Relaxed structures: WP

In WP, every W atom was replaced by Nb, Mo or Ta. Each began in the structure of WP, and the atoms and the lattice relaxed within its symmetry.

WP (Pnma), relaxed in vdW-DF-cx (VASP):
{"group": "Pnma", "cell": {"a": 5.722, "b": 3.241, "c": 6.226}, "sites": [["P", "4c", 0.1826, 0.25, 0.4345], ["W", "4c", 0.0139, 0.25, 0.8123]]}

WP (Pnma), relaxed in GAM (VASP):
{"group": "Pnma", "cell": {"a": 5.499, "b": 3.053, "c": 6.325}, "sites": [["P", "4c", 0.1661, 0.25, 0.4468], ["W", "4c", 0.0101, 0.25, 0.8102]]}

WP (Pnma), relaxed in HISS (our DFT code):
{"group": "Pnma", "cell": {"a": 5.701, "b": 3.231, "c": 6.162}, "sites": [["P", "4c", 0.1827, 0.25, 0.4335], ["W", "4c", 0.0141, 0.25, 0.8135]]}

NbP (Pnma), relaxed in LDA (SIESTA):
{"group": "Pnma", "cell": {"a": 5.95, "b": 3.289, "c": 6.423}, "sites": [["Nb", "4c", 0.0051, 0.25, 0.8049], ["P", "4c", 0.2003, 0.25, 0.4331]]}

MoP (Pnma), relaxed in PBEsol (our DFT code):
{"group": "Pnma", "cell": {"a": 5.658, "b": 3.199, "c": 6.257}, "sites": [["Mo", "4c", 0.0121, 0.25, 0.8104], ["P", "4c", 0.182, 0.25, 0.4368]]}

MoP (Pnma), relaxed in LDA (SIESTA):
{"group": "Pnma", "cell": {"a": 5.648, "b": 3.193, "c": 6.23}, "sites": [["Mo", "4c", 0.0122, 0.25, 0.8103], ["P", "4c", 0.1825, 0.25, 0.4363]]}

TaP (Pnma), relaxed in vdW-DF-cx (VASP):
{"group": "Pnma", "cell": {"a": 5.98, "b": 3.317, "c": 6.41}, "sites": [["P", "4c", 0.1972, 0.25, 0.4318], ["Ta", "4c", 0.0058, 0.25, 0.808]]}

TaP (Pnma), relaxed in GAM (VASP) (doubtful: it relaxed to a cell whose proportions differ from the given one's by over 8%):
{"group": "Pnma", "cell": {"a": 5.628, "b": 3.061, "c": 6.639}, "sites": [["P", "4c", 0.1641, 0.25, 0.4514], ["Ta", "4c", 0.0072, 0.25, 0.8104]]}

TaP (Pnma), relaxed in HISS (our DFT code):
{"group": "Pnma", "cell": {"a": 5.98, "b": 3.343, "c": 6.34}, "sites": [["P", "4c", 0.1997, 0.25, 0.4282], ["Ta", "4c", 0.0051, 0.25, 0.8093]]}

NbP (Pnma), held on the lattice of WP, relaxed in LDA (SIESTA):
{"group": "Pnma", "cell": {"a": 5.673, "b": 3.217, "c": 6.189}, "sites": [["Nb", "4c", 0.0088, 0.25, 0.8104], ["P", "4c", 0.1848, 0.25, 0.4356]]}
